Cubic PdCuSn2 from first principles

PdCuSn2 was built from PdCuAl2 (Fm-3m) by replacing Al by Sn.

Method
VASP relaxed the cell in r2SCAN, with PBE PAW potentials (Cu, Pd, Sn_d), a 500 eV cutoff, Gaussian smearing of 0.1 eV. That geometry also served for the hybrid HSE06 (VASP). A copy was also relaxed with PBEsol (VASP) and the machine-learned potential PET-OMAD-S.

Computing times, on virtual CPUs of a shared Intel Xeon server
Method | k-points | One run
r2SCAN (VASP) | 11×11×11 | not given
PBEsol (VASP) | 11×11×11 | not given
rSCAN (GPAW) | 11×11×11 | 3.1 min on 4 CPUs
HSE06 (VASP) | 10×10×10 | not given
sX-LDA (VASP) | 10×10×10 | not given
PET-OMAD-S | n/a | 1 s on 1 CPU
One run is the wall time to compute the 4-atom cell from scratch, at fixed geometry with those k-points, plus any analysis of its bands, orbitals and charges, which differs between methods. HSE06 (VASP) takes its exact exchange from every second k-point along each axis. sX-LDA (VASP) takes its exact exchange from every second k-point along each axis.

A machine-learned potential finds that this structure, once disturbed, distorts and gains at least 151 meV per atom. The Fermi velocity is from interpolated bands, which at times puts it 10 to 20% too low. HSE06 tends to make a metal's bands too wide and its moments too large, so a GGA is often nearer to measurement. The density of states is a broadened average over interpolated bands, and can be 20% or more from the value at the Fermi level itself.

Structure
The crystal is cubic (Fm-3m). Its primitive cell in extended XYZ format, in Å:
4
Lattice="0 3.3414 3.3414 3.3414 0 3.3414 3.3414 3.3414 0" pbc="T T T"
Sn 1.671 1.671 1.671
Sn 5.012 5.012 5.012
Cu 3.341 3.341 3.341
Pd 0 0 0

Properties
Property | Method and value
Formation energy (eV/atom) | r2SCAN gives 0.019, PBEsol gives −0.106, PET-OMAD-S gives −0.125
Volume per atom (Å³) | r2SCAN gives 18.65, PBEsol gives 18.23, PET-OMAD-S gives 18.09
Density of states at E_F (states/eV per atom) | r2SCAN gives 0.47, HSE06 gives 0.40, PBEsol gives 0.48
Highest phonon at Γ (cm⁻¹) | r2SCAN gives 104, PBEsol gives 114, PET-OMAD-S gives 117
Mean Fermi velocity (10⁵ m/s) | r2SCAN gives 9.6, HSE06 gives 11.2, PBEsol gives 9.2

It has no band gap in r2SCAN. It has none in HSE06 or sX-LDA either. VdW-DF2 in the program VASP disagrees on the volume per atom, giving 21.92 Å³.

Stability
At 0 K, r2SCAN finds no imaginary vibration at the zone centre, though PBEsol finds almost no stiffness against one strain.